Relaxed structures: Fe2CoNi9

In Fe2CoNi9, one Co atom in 4 was replaced by Al or Mn. All runs used one cell of 48 atoms, in which the atoms and the lattice relaxed.

Fe2CoNi9 (P4/mmm), spin-polarized, relaxed in r2SCAN:
{"group": "P4/mmm", "cell": {"a": 3.493, "c": 10.593}, "sites": [["Co", "1a", 0, 0, 0], ["Fe", "2g", 0, 0, 0.3332], ["Ni", "1c", 0.5, 0.5, 0], ["Ni", "2e", 0, 0.5, 0.5], ["Ni", "2h", 0.5, 0.5, 0.3328], ["Ni", "4i", 0, 0.5, 0.1666]]}

Fe2CoNi9 (P4/mmm), spin-polarized, relaxed in r2SCAN+rVV10:
{"group": "P4/mmm", "cell": {"a": 3.482, "c": 10.553}, "sites": [["Co", "1a", 0, 0, 0], ["Fe", "2g", 0, 0, 0.3332], ["Ni", "1c", 0.5, 0.5, 0], ["Ni", "2e", 0, 0.5, 0.5], ["Ni", "2h", 0.5, 0.5, 0.3328], ["Ni", "4i", 0, 0.5, 0.1665]]}

Al substituting for Co in Fe2CoNi9 (P4/mmm), 1 in 4, spin-polarized, relaxed in r2SCAN:
{"group": "I4/mmm", "cell": {"a": 7.031, "c": 20.989}, "sites": [["Al", "2a", 0, 0, 0], ["Co", "2b", 0, 0, 0.5], ["Co", "4c", 0, 0.5, 0], ["Fe", "4e", 0, 0, 0.1656], ["Fe", "4e", 0, 0, 0.3343], ["Fe", "8g", 0, 0.5, 0.1665], ["Ni", "8h", 0.249, 0.249, 0.5], ["Ni", "16m", 0.2496, 0.2496, 0.3335], ["Ni", "16n", 0, 0.2496, 0.2499], ["Ni", "16n", 0, 0.2501, 0.4173], ["Ni", "16n", 0, 0.2523, 0.0836]]}

Al substituting for Co in Fe2CoNi9 (P4/mmm), 1 in 4, spin-polarized, relaxed in PBEsol:
{"group": "I4/mmm", "cell": {"a": 6.967, "c": 20.924}, "sites": [["Al", "2a", 0, 0, 0], ["Co", "2b", 0, 0, 0.5], ["Co", "4c", 0, 0.5, 0], ["Fe", "4e", 0, 0, 0.1659], ["Fe", "4e", 0, 0, 0.3336], ["Fe", "8g", 0, 0.5, 0.1667], ["Ni", "8h", 0.2473, 0.2473, 0.5], ["Ni", "16m", 0.2497, 0.2497, 0.3334], ["Ni", "16n", 0, 0.2495, 0.4169], ["Ni", "16n", 0, 0.2497, 0.2498], ["Ni", "16n", 0, 0.2535, 0.0837]]}

Al substituting for Co in Fe2CoNi9 (P4/mmm), 1 in 4, spin-polarized, relaxed in r2SCAN+rVV10:
{"group": "I4/mmm", "cell": {"a": 7.006, "c": 20.92}, "sites": [["Al", "2a", 0, 0, 0], ["Co", "2b", 0, 0, 0.5], ["Co", "4c", 0, 0.5, 0], ["Fe", "4e", 0, 0, 0.1656], ["Fe", "4e", 0, 0, 0.3342], ["Fe", "8g", 0, 0.5, 0.1665], ["Ni", "8h", 0.2489, 0.2489, 0.5], ["Ni", "16m", 0.2496, 0.2496, 0.3335], ["Ni", "16n", 0, 0.2496, 0.2499], ["Ni", "16n", 0, 0.2501, 0.4173], ["Ni", "16n", 0, 0.2524, 0.0836]]}

Mn substituting for Co in Fe2CoNi9 (P4/mmm), 1 in 4, spin-polarized, relaxed in r2SCAN:
{"group": "I4/mmm", "cell": {"a": 7.031, "c": 21.024}, "sites": [["Co", "2b", 0, 0, 0.5], ["Co", "4c", 0, 0.5, 0], ["Fe", "4e", 0, 0, 0.1651], ["Fe", "4e", 0, 0, 0.334], ["Fe", "8g", 0, 0.5, 0.1668], ["Mn", "2a", 0, 0, 0], ["Ni", "8h", 0.247, 0.247, 0.5], ["Ni", "16m", 0.2497, 0.2497, 0.3333], ["Ni", "16n", 0, 0.2495, 0.2498], ["Ni", "16n", 0, 0.25, 0.4167], ["Ni", "16n", 0, 0.2528, 0.0837]]}

Mn substituting for Co in Fe2CoNi9 (P4/mmm), 1 in 4, spin-polarized, relaxed in PBEsol:
{"group": "I4/mmm", "cell": {"a": 6.968, "c": 20.927}, "sites": [["Co", "2b", 0, 0, 0.5], ["Co", "4c", 0, 0.5, 0], ["Fe", "4e", 0, 0, 0.1657], ["Fe", "4e", 0, 0, 0.3337], ["Fe", "8g", 0, 0.5, 0.1669], ["Mn", "2a", 0, 0, 0], ["Ni", "8h", 0.2478, 0.2478, 0.5], ["Ni", "16m", 0.2498, 0.2498, 0.3334], ["Ni", "16n", 0, 0.2497, 0.2498], ["Ni", "16n", 0, 0.2497, 0.417], ["Ni", "16n", 0, 0.2529, 0.0834]]}

Mn substituting for Co in Fe2CoNi9 (P4/mmm), 1 in 4, spin-polarized, relaxed in r2SCAN+rVV10:
{"group": "I4/mmm", "cell": {"a": 7.006, "c": 20.956}, "sites": [["Co", "2b", 0, 0, 0.5], ["Co", "4c", 0, 0.5, 0], ["Fe", "4e", 0, 0, 0.1651], ["Fe", "4e", 0, 0, 0.334], ["Fe", "8g", 0, 0.5, 0.1669], ["Mn", "2a", 0, 0, 0], ["Ni", "8h", 0.247, 0.247, 0.5], ["Ni", "16m", 0.2497, 0.2497, 0.3333], ["Ni", "16n", 0, 0.2495, 0.2498], ["Ni", "16n", 0, 0.25, 0.4168], ["Ni", "16n", 0, 0.2528, 0.0837]]}
